Crystal record: In3GaTe4 (Cm)

This crystal was modelled from In3GaSe4 (Cm; itself made from InSe by substitution) by replacing Se by Te.

PBE+D3(BJ): plane-wave DFT (VASP), gave the structure
HSE06@PBE: hybrid DFT (GPAW), at the PBE+D3(BJ) geometry
PET-OMAD-S+D3(BJ): machine-learned potential, relaxed for itself
r2SCAN: meta-GGA DFT (VASP), at the PBE+D3(BJ) geometry

Computing times, on virtual CPUs of a shared server
Method | k-points | One run
PBE+D3(BJ) (VASP) | 6×4×6 | not given
r2SCAN (VASP) | 6×4×6 | not given
HSE06@PBE (GPAW) | 4×2×4 | 4.8 min on 4 CPUs
PET-OMAD-S+D3(BJ) | n/a | under 1 s on 1 CPU
One run is the wall time to compute the 8-atom cell from scratch, at fixed geometry with those k-points, plus any analysis of its bands, orbitals and charges, which differs between methods.

Spin-orbit coupling is left out of the properties listed below, though the crystal holds Te.

The crystal is monoclinic (Cm). Its primitive cell in fractional coordinates:
a, b, c = 4.263, 7.392, 8.935 Å; α, β, γ = 97.84°, 103.8°, 90°
Ga 0.4971 0.4956 0.9943
Te 0.0695 0.6771 0.139
Te 0.7586 0.5815 0.5171
Te 0.5756 0.2053 0.1512
Te 0.2532 0.0895 0.5065
In 0.8342 0.9466 0.6685
In 0.9952 0.0016 0.9905
In 0.3434 0.4451 0.6867

Property | Method and value
Band gap (eV) | PBE+D3(BJ) gives 0.11, HSE06@PBE gives 0.22, r2SCAN gives 0.31
Formation energy (eV/atom) | PBE+D3(BJ) gives −0.265, PET-OMAD-S+D3(BJ) gives −0.208
Volume per atom (Å³) | PBE+D3(BJ) gives 33.84, PET-OMAD-S+D3(BJ) gives 31.47
Bulk modulus (GPa) | PET-OMAD-S+D3(BJ) gives 31

The PBE+D3(BJ) gap is so narrow that the bands may be crossed or inverted.

At 0 K, PET-OMAD-S+D3(BJ) finds no imaginary vibration in a supercell of 16 atoms.